Crystal record: Ta3IrRh2 (P4/mmm)

The starting structure is a calculated one from the Alexandria database (agm005786147).

Our DFT code relaxed the cell in r2SCAN, with our DFT code's soft PAW datasets, plane waves to 500 eV, Gaussian smearing of 0.1 eV. That geometry also served for the hybrid HSE06 (our DFT code). A copy was also relaxed with PBEsol (our DFT code) and the machine-learned potential PET-MAD-S 1.6.

Computing times, on virtual CPUs of a shared Intel Xeon server
Method | k-points | One run
r2SCAN (our DFT code) | 13×13×3 | 62 s on 1 CPU
r2SCAN (VASP) | 13×13×3 | not given
PBEsol (our DFT code) | 13×13×3 | 42 s on 1 CPU
HSE06 (our DFT code) | 12×12×3 | 57 s on 6 CPUs
HISS (our DFT code) | 12×12×3 | 46 s on 6 CPUs
PET-MAD-S 1.6 | n/a | under 1 s on 1 CPU
One run is the wall time to compute the 6-atom cell from scratch, at fixed geometry with those k-points, plus any analysis of its bands, orbitals and charges, which differs between methods.

HSE06 tends to make a metal's bands too wide and its moments too large, so a GGA is often nearer to measurement. The density of states is a broadened average over interpolated bands, and can be 20% or more from the value at the Fermi level itself.

The crystal is tetragonal (P4/mmm). Its primitive cell in extended XYZ format, in Å:
6
Lattice="2.8624 0 0 0 2.8624 0 0 0 11.4906" pbc="T T T"
Rh 1.431 1.431 1.901
Rh 1.431 1.431 9.589
Ta 0 0 0
Ta 0 0 3.823
Ta 0 0 7.667
Ir 1.431 1.431 5.745

Property | Method and value
Formation energy (eV/atom) | r2SCAN gives −0.548, PBEsol gives −0.517, PET-MAD-S 1.6 gives −0.534
Volume per atom (Å³) | r2SCAN gives 15.69, PBEsol gives 15.46, PET-MAD-S 1.6 gives 15.72
Bulk modulus (GPa) | PBEsol gives 273, PET-MAD-S 1.6 gives 220
Density of states at E_F (states/eV per atom) | r2SCAN gives 0.74, HSE06 gives 0.64, PBEsol gives 0.76
Shear modulus (GPa) | PBEsol gives 103, PET-MAD-S 1.6 gives 68
Debye temperature from elasticity (K) | PBEsol gives 332, PET-MAD-S 1.6 gives 271
Highest phonon at Γ (cm⁻¹) | PBEsol gives 195, PET-MAD-S 1.6 gives 179

It has no band gap in r2SCAN. It has none in HSE06 or HISS either.

At 0 K, PBEsol finds no imaginary vibration at the zone centre.